AgHfPd2 (P4/mmm)

This crystal was built from MgHfPd2 (P4/mmm) by replacing Mg by Ag.

PBEsol: plane-wave DFT (our DFT code), gave the structure
HSE06: hybrid DFT (our DFT code), relaxed for itself

Computing times, on virtual CPUs of a shared Intel Xeon server
Method | k-points | One run
PBEsol (our DFT code) | 12×12×6 | 97 s on 1 CPU
r2SCAN (our DFT code) | 12×12×6 | 2.8 min on 1 CPU
HSE06 (our DFT code) | 10×10×5 | 2.2 min on 4 CPUs
HSEsol (our DFT code) | 10×10×5 | 2.4 min on 4 CPUs
One run is the wall time to compute the 4-atom cell from scratch, at fixed geometry with those k-points, plus any analysis of its bands, orbitals and charges, which differs between methods.

The plasma energy is the unscreened one, from the bands' slopes on the Fermi surface, which was sampled on a fine grid of its own, and not on the k-mesh. It is not the plasmon's energy, which is shifted by transitions between bands. Among metals that have been measured, Drude fits to optical data mostly come within 10% of such values for simple and noble metals. They are up to about 40% lower for transition metals and their compounds, and lower still for strongly correlated ones. The mean over directions is a root mean square. Spin-orbit coupling can matter with Hf: in tests on metals with 5d elements, it lowered the plasma energy by 5% typically and 17% at most. The product ρλ of resistivity and mean free path follows from the Fermi surface alone, which was sampled on a fine grid of its own, and not on the k-mesh. It assumes one mean free path λ for all electrons, and gives neither ρ nor λ by itself. The smaller it is, the less resistivity a thin film's or wire's surfaces add. As a guide to real films it is rough: among metals that have been measured, fits to resistivity against thickness match it for some, and are larger for most, at times tenfold. The mean over directions is a harmonic one, and can be far from the value in any one direction: here the values in the basal plane and along c differ by a factor of up to 1.7. Spin-orbit coupling can matter with Hf: in tests on W and Pt, it raised ρλ by 10 to 25%. HSE06 tends to make a metal's bands too wide and its moments too large, so a GGA is often nearer to measurement.

The crystal is tetragonal (P4/mmm). Its primitive cell in JSON:
{"lattice_angstrom": [[3.3931, 0.0, 0.0], [0.0, 3.3931, 0.0], [0.0, 0.0, 5.7268]], "species": ["Ag", "Pd", "Pd", "Hf"], "fractional": [[0.0, 0.0, 0.0], [0.5, 0.5, 0.2515], [0.5, 0.5, 0.7485], [0.0, 0.0, 0.5]]}

Property | Method and value
Formation energy (eV/atom) | PBEsol gives −0.566, HSE06 gives −0.675
Volume per atom (Å³) | PBEsol gives 16.48, HSE06 gives 16.97
Drude plasma energy (mean over directions), in eV | PBEsol gives 4.83
Resistivity times mean free path, ρλ (mean over directions), in 10⁻¹⁶ Ω m² | PBEsol gives 14.48

It has no band gap in PBEsol. It has none in HSE06 or HSEsol either.

At 0 K, PBEsol finds an imaginary vibration in a supercell of 128 atoms, which may only come from too few k-points, though PBEsol in the program VASP finds no imaginary vibration at the zone centre.